CoNiCl6 (P-31m)

CoNiCl6 was derived from MnNiCl6 (P-31m) by replacing Mn by Co.

Structure relaxed by r2SCAN+rVV10 in the program VASP. Relaxed separately: rev-vdW-DF2 (VASP).

Computing times, on virtual CPUs of a shared Intel Xeon server
Method | k-points | One run
r2SCAN+rVV10 (VASP) | 7×7×6 | 12 min on 16 CPUs
rev-vdW-DF2 (VASP) | 7×7×6 | 2.4 min on 12 CPUs
MS2 (VASP) | 7×7×6 | 8.6 min on 8 CPUs
One run is the wall time to compute the 8-atom cell from scratch, at fixed geometry with those k-points, plus any analysis of its bands, orbitals and charges, which differs between methods.

r2SCAN+rVV10 tends to overstate a metal's moments. r2SCAN+rVV10 often misses the gap of magnetic compounds like this one. The density of states is a broadened average over interpolated bands, and can be 20% or more from the value at the Fermi level itself. The spins were started parallel, and another order may lie lower.

Property | r2SCAN+rVV10 | rev-vdW-DF2
Formation energy (eV/atom) | −0.821 | −0.696
Spin moment per atom (μB) | 0.13 | 0.13
Volume per atom (Å³) | 21.24 | 21.22
Density of states at E_F (states/eV per atom) | 0.46 | 0.49

It has no band gap in r2SCAN+rVV10, and the states at the Fermi level are mainly Cl p and Ni d. The hybrid HSE06 in the program VASP has no result, as it failed a test of convergence. PBEsol+DMFT in the program w2dynamics has no result, as its self-consistent loop didn't settle.

The crystal is trigonal (P-31m). Its primitive cell in extended XYZ format, in Å:
8
Lattice="5.8986 0 0 -2.9493 5.1084 0 0 0 5.6385" pbc="T T T"
Cl 1.77 0 1.455
Cl 4.129 0 4.183
Cl -0.885 1.533 1.455
Cl -2.064 3.576 4.183
Cl 2.064 3.576 1.455
Cl 0.885 1.533 4.183
Co 0 0 2.819
Ni 0 0 0